Relaxed structures: Mg2Pb

Hydrostatic pressure was applied to Mg2Pb. The atoms and the lattice relaxed at each pressure.

Mg2Pb (Fm-3m), relaxed in r2SCAN+SOC (VASP):
{"group": "Fm-3m", "cell": {"a": 6.815}, "sites": [["Mg", "8c", 0.25, 0.25, 0.25], ["Pb", "4a", 0, 0, 0]]}

Mg2Pb (Fm-3m), relaxed in PBE+SOC (SIESTA):
{"group": "Fm-3m", "cell": {"a": 6.939}, "sites": [["Mg", "8c", 0.25, 0.25, 0.25], ["Pb", "4a", 0, 0, 0]]}

Mg2Pb (Fm-3m), at 1.5 GPa, relaxed in r2SCAN (VASP):
{"group": "Fm-3m", "cell": {"a": 6.746}, "sites": [["Mg", "8c", 0.25, 0.25, 0.25], ["Pb", "4a", 0, 0, 0]]}

Mg2Pb (Fm-3m), at 1.5 GPa, relaxed in PBEsol (Quantum ESPRESSO):
{"group": "Fm-3m", "cell": {"a": 6.755}, "sites": [["Mg", "8c", 0.25, 0.25, 0.25], ["Pb", "4a", 0, 0, 0]]}

Mg2Pb (Fm-3m), at 1.5 GPa, relaxed in r2SCAN+SOC (VASP):
{"group": "Fm-3m", "cell": {"a": 6.737}, "sites": [["Mg", "8c", 0.25, 0.25, 0.25], ["Pb", "4a", 0, 0, 0]]}

Mg2Pb (Fm-3m), at 1.5 GPa, relaxed in PBE+SOC (SIESTA):
{"group": "Fm-3m", "cell": {"a": 6.858}, "sites": [["Mg", "8c", 0.25, 0.25, 0.25], ["Pb", "4a", 0, 0, 0]]}

Mg2Pb (Fm-3m), at 3 GPa, relaxed in r2SCAN (VASP):
{"group": "Fm-3m", "cell": {"a": 6.682}, "sites": [["Mg", "8c", 0.25, 0.25, 0.25], ["Pb", "4a", 0, 0, 0]]}

Mg2Pb (Fm-3m), at 3 GPa, relaxed in PBEsol (Quantum ESPRESSO):
{"group": "Fm-3m", "cell": {"a": 6.684}, "sites": [["Mg", "8c", 0.25, 0.25, 0.25], ["Pb", "4a", 0, 0, 0]]}

Mg2Pb (Fm-3m), at 3 GPa, relaxed in r2SCAN+SOC (VASP):
{"group": "Fm-3m", "cell": {"a": 6.672}, "sites": [["Mg", "8c", 0.25, 0.25, 0.25], ["Pb", "4a", 0, 0, 0]]}

Mg2Pb (Fm-3m), at 3 GPa, relaxed in PBE+SOC (SIESTA):
{"group": "Fm-3m", "cell": {"a": 6.774}, "sites": [["Mg", "8c", 0.25, 0.25, 0.25], ["Pb", "4a", 0, 0, 0]]}

Mg2Pb (Fm-3m), at 4.5 GPa, relaxed in r2SCAN (VASP):
{"group": "Fm-3m", "cell": {"a": 6.624}, "sites": [["Mg", "8c", 0.25, 0.25, 0.25], ["Pb", "4a", 0, 0, 0]]}

Mg2Pb (Fm-3m), at 4.5 GPa, relaxed in PBEsol (Quantum ESPRESSO):
{"group": "Fm-3m", "cell": {"a": 6.624}, "sites": [["Mg", "8c", 0.25, 0.25, 0.25], ["Pb", "4a", 0, 0, 0]]}

Mg2Pb (Fm-3m), at 4.5 GPa, relaxed in r2SCAN+SOC (VASP):
{"group": "Fm-3m", "cell": {"a": 6.616}, "sites": [["Mg", "8c", 0.25, 0.25, 0.25], ["Pb", "4a", 0, 0, 0]]}

Mg2Pb (Fm-3m), at 4.5 GPa, relaxed in PBE+SOC (SIESTA):
{"group": "Fm-3m", "cell": {"a": 6.716}, "sites": [["Mg", "8c", 0.25, 0.25, 0.25], ["Pb", "4a", 0, 0, 0]]}
